Relaxed structures: Hf3Ga5

In Hf3Ga5, every Ga atom was replaced by Al, Zn or In. Each began in the structure of Hf3Ga5, and the atoms and the lattice relaxed within its symmetry.

Hf3Ga5 (Pmmm), relaxed in PBEsol (VASP):
{"group": "Pmmm", "cell": {"a": 3.917, "b": 4.098, "c": 8.554}, "sites": [["Ga", "1c", 0, 0, 0.5], ["Ga", "1f", 0.5, 0.5, 0], ["Ga", "1h", 0.5, 0.5, 0.5], ["Ga", "2r", 0, 0.5, 0.2338], ["Hf", "1a", 0, 0, 0], ["Hf", "2s", 0.5, 0, 0.2748]]}

Hf3Al5 (Pmmm), relaxed in r2SCAN (VASP):
{"group": "Pmmm", "cell": {"a": 4.033, "b": 4.164, "c": 8.464}, "sites": [["Al", "1c", 0, 0, 0.5], ["Al", "1f", 0.5, 0.5, 0], ["Al", "1h", 0.5, 0.5, 0.5], ["Al", "2r", 0, 0.5, 0.2432], ["Hf", "1a", 0, 0, 0], ["Hf", "2s", 0.5, 0, 0.2699]]}

Hf3Zn5 (Pmmm), relaxed in PBEsol (VASP):
{"group": "Pmmm", "cell": {"a": 3.825, "b": 4.146, "c": 8.325}, "sites": [["Hf", "1a", 0, 0, 0], ["Hf", "2r", 0, 0.5, 0.2572], ["Zn", "1c", 0, 0, 0.5], ["Zn", "1f", 0.5, 0.5, 0], ["Zn", "1h", 0.5, 0.5, 0.5], ["Zn", "2s", 0.5, 0, 0.2641]]}

Hf3In5 (Pmmm), relaxed in PBEsol (VASP):
{"group": "Pmmm", "cell": {"a": 4.245, "b": 4.456, "c": 8.954}, "sites": [["Hf", "1a", 0, 0, 0], ["Hf", "2s", 0.5, 0, 0.2622], ["In", "1c", 0, 0, 0.5], ["In", "1f", 0.5, 0.5, 0], ["In", "1h", 0.5, 0.5, 0.5], ["In", "2r", 0, 0.5, 0.2348]]}

Hf3Al5 (Pmmm), held on the lattice of Hf3Ga5, relaxed in r2SCAN (VASP):
{"group": "Pmmm", "cell": {"a": 3.934, "b": 4.125, "c": 8.604}, "sites": [["Al", "1c", 0, 0, 0.5], ["Al", "1f", 0.5, 0.5, 0], ["Al", "1h", 0.5, 0.5, 0.5], ["Al", "2r", 0, 0.5, 0.2428], ["Hf", "1a", 0, 0, 0], ["Hf", "2s", 0.5, 0, 0.2704]]}

Hf3Al5 (Pmmm), held on the lattice of Hf3Ga5, relaxed in PBEsol (VASP):
{"group": "Pmmm", "cell": {"a": 3.917, "b": 4.098, "c": 8.554}, "sites": [["Al", "1c", 0, 0, 0.5], ["Al", "1f", 0.5, 0.5, 0], ["Al", "1h", 0.5, 0.5, 0.5], ["Al", "2r", 0, 0.5, 0.2431], ["Hf", "1a", 0, 0, 0], ["Hf", "2s", 0.5, 0, 0.2694]]}
